Relaxed structures: Li2YScSe4

In Li2YScSe4, one Sc atom in 4 was replaced by Hf or Pb. All runs used one cell of 32 atoms, in which the atoms and the lattice relaxed.

Li2YScSe4 (P2/m), relaxed in r2SCAN+rVV10:
{"group": "P2/m", "cell": {"a": 6.791, "b": 3.946, "c": 6.836, "beta": 109.58}, "sites": [["Li", "1a", 0, 0, 0], ["Li", "1f", 0, 0.5, 0.5], ["Sc", "1g", 0.5, 0, 0.5], ["Se", "2m", 0.2485, 0, 0.7383], ["Se", "2n", 0.2547, 0.5, 0.2623], ["Y", "1e", 0.5, 0.5, 0]]}

Hf substituting for Sc in Li2YScSe4 (P2/m), 1 in 4, relaxed in r2SCAN:
{"group": "C2/m", "cell": {"a": 15.821, "b": 7.891, "c": 11.167, "beta": 90.03}, "sites": [["Hf", "2a", 0, 0, 0], ["Li", "2c", 0, 0, 0.5], ["Li", "2d", 0, 0.5, 0.5], ["Li", "4i", 0.2466, 0, 0.0001], ["Li", "8j", 0.1267, 0.2538, 0.2535], ["Sc", "2b", 0, 0.5, 0], ["Sc", "4i", 0.2498, 0.5, 0.4997], ["Se", "4i", 0.0032, 0.5, 0.2443], ["Se", "4i", 0.0036, 0, 0.2414], ["Se", "4i", 0.2468, 0, 0.2538], ["Se", "4i", 0.2472, 0.5, 0.2536], ["Se", "8j", 0.1199, 0.2459, 0.0041], ["Se", "8j", 0.1289, 0.2491, 0.4965], ["Y", "8j", 0.1254, 0.2512, 0.7489]]}

Hf substituting for Sc in Li2YScSe4 (P2/m), 1 in 4, relaxed in PBEsol:
{"group": "C2/m", "cell": {"a": 15.578, "b": 7.791, "c": 11.015, "beta": 90.13}, "sites": [["Hf", "2a", 0, 0, 0], ["Li", "2c", 0, 0, 0.5], ["Li", "2d", 0, 0.5, 0.5], ["Li", "4i", 0.2482, 0, 0.9998], ["Li", "8j", 0.1267, 0.2529, 0.2534], ["Sc", "2b", 0, 0.5, 0], ["Sc", "4i", 0.2497, 0.5, 0.4996], ["Se", "4i", 0.0046, 0.5, 0.2451], ["Se", "4i", 0.005, 0, 0.2431], ["Se", "4i", 0.2455, 0, 0.2528], ["Se", "4i", 0.246, 0.5, 0.2525], ["Se", "8j", 0.121, 0.2466, 0.0054], ["Se", "8j", 0.1279, 0.2492, 0.4952], ["Y", "8j", 0.1253, 0.2511, 0.7488]]}

Hf substituting for Sc in Li2YScSe4 (P2/m), 1 in 4, relaxed in r2SCAN+rVV10:
{"group": "C2/m", "cell": {"a": 15.714, "b": 7.858, "c": 11.103, "beta": 90.2}, "sites": [["Hf", "2a", 0, 0, 0], ["Li", "2c", 0, 0, 0.5], ["Li", "2d", 0, 0.5, 0.5], ["Li", "4i", 0.2477, 0, 0.9999], ["Li", "8j", 0.1266, 0.2533, 0.2534], ["Sc", "2b", 0, 0.5, 0], ["Sc", "4i", 0.2498, 0.5, 0.4997], ["Se", "4i", 0.0039, 0.5, 0.2449], ["Se", "4i", 0.0043, 0, 0.2423], ["Se", "4i", 0.2462, 0, 0.2529], ["Se", "4i", 0.2465, 0.5, 0.2527], ["Se", "8j", 0.1205, 0.2461, 0.0049], ["Se", "8j", 0.1283, 0.2491, 0.4957], ["Y", "8j", 0.1253, 0.2511, 0.7488]]}

Pb substituting for Sc in Li2YScSe4 (P2/m), 1 in 4, relaxed in r2SCAN:
{"group": "C2/m", "cell": {"a": 15.891, "b": 7.991, "c": 11.275, "beta": 90.44}, "sites": [["Li", "2c", 0, 0, 0.5], ["Li", "2d", 0, 0.5, 0.5], ["Li", "4i", 0.2437, 0, 0.0061], ["Li", "8j", 0.1253, 0.2536, 0.2534], ["Pb", "2a", 0, 0, 0], ["Sc", "2b", 0, 0.5, 0], ["Sc", "4i", 0.249, 0, 0.4998], ["Se", "4i", 0.0015, 0, 0.2603], ["Se", "4i", 0.0021, 0.5, 0.2441], ["Se", "4i", 0.2465, 0, 0.2578], ["Se", "4i", 0.2492, 0.5, 0.2563], ["Se", "8j", 0.1251, 0.2653, 0.0019], ["Se", "8j", 0.1311, 0.2533, 0.4966], ["Y", "8j", 0.1252, 0.251, 0.7473]]}

Pb substituting for Sc in Li2YScSe4 (P2/m), 1 in 4, relaxed in PBEsol:
{"group": "C2/m", "cell": {"a": 15.652, "b": 7.898, "c": 11.122, "beta": 90.67}, "sites": [["Li", "2c", 0, 0, 0.5], ["Li", "2d", 0, 0.5, 0.5], ["Li", "4i", 0.2421, 0, 0.0053], ["Li", "8j", 0.1255, 0.2532, 0.2523], ["Pb", "2a", 0, 0, 0], ["Sc", "2b", 0, 0.5, 0], ["Sc", "4i", 0.2491, 0, 0.4998], ["Se", "4i", 0.003, 0, 0.2616], ["Se", "4i", 0.0034, 0.5, 0.2451], ["Se", "4i", 0.2453, 0, 0.257], ["Se", "4i", 0.2481, 0.5, 0.2547], ["Se", "8j", 0.1265, 0.2664, 0.0032], ["Se", "8j", 0.1301, 0.2533, 0.4954], ["Y", "8j", 0.1251, 0.251, 0.7474]]}

Pb substituting for Sc in Li2YScSe4 (P2/m), 1 in 4, relaxed in r2SCAN+rVV10:
{"group": "C2/m", "cell": {"a": 15.786, "b": 7.956, "c": 11.212, "beta": 90.61}, "sites": [["Li", "2c", 0, 0, 0.5], ["Li", "2d", 0, 0.5, 0.5], ["Li", "4i", 0.2433, 0, 0.0056], ["Li", "8j", 0.1254, 0.2533, 0.2529], ["Pb", "2a", 0, 0, 0], ["Sc", "2b", 0, 0.5, 0], ["Sc", "4i", 0.249, 0, 0.4998], ["Se", "4i", 0.0023, 0, 0.2605], ["Se", "4i", 0.0028, 0.5, 0.2446], ["Se", "4i", 0.2458, 0, 0.2571], ["Se", "4i", 0.2485, 0.5, 0.2554], ["Se", "8j", 0.1257, 0.2651, 0.0028], ["Se", "8j", 0.1304, 0.2532, 0.4961], ["Y", "8j", 0.1252, 0.251, 0.7475]]}
